Relaxed structures: PbSnCdSe3

Hydrostatic pressure was applied to PbSnCdSe3. The atoms and the lattice relaxed at each pressure.

PbSnCdSe3 (I4mm), at 2 GPa, relaxed in PBEsol (VASP):
{"group": "I4mm", "cell": {"a": 4.16, "c": 17.378}, "sites": [["Cd", "2a", 0, 0, 0.0007], ["Pb", "2a", 0, 0, 0.6658], ["Se", "2a", 0, 0, 0.158], ["Se", "2a", 0, 0, 0.4969], ["Se", "2a", 0, 0, 0.8414], ["Sn", "2a", 0, 0, 0.3372]]}

PbSnCdSe3 (I4mm), at 4 GPa, relaxed in PBEsol (VASP):
{"group": "I4mm", "cell": {"a": 4.117, "c": 17.228}, "sites": [["Cd", "2a", 0, 0, 0.0008], ["Pb", "2a", 0, 0, 0.6661], ["Se", "2a", 0, 0, 0.1589], ["Se", "2a", 0, 0, 0.4969], ["Se", "2a", 0, 0, 0.841], ["Sn", "2a", 0, 0, 0.3364]]}

PbSnCdSe3 (I4mm), at 8 GPa, relaxed in PBEsol (VASP):
{"group": "I4mm", "cell": {"a": 4.047, "c": 16.974}, "sites": [["Cd", "2a", 0, 0, 0.0009], ["Pb", "2a", 0, 0, 0.6663], ["Se", "2a", 0, 0, 0.1602], ["Se", "2a", 0, 0, 0.497], ["Se", "2a", 0, 0, 0.8404], ["Sn", "2a", 0, 0, 0.3353]]}
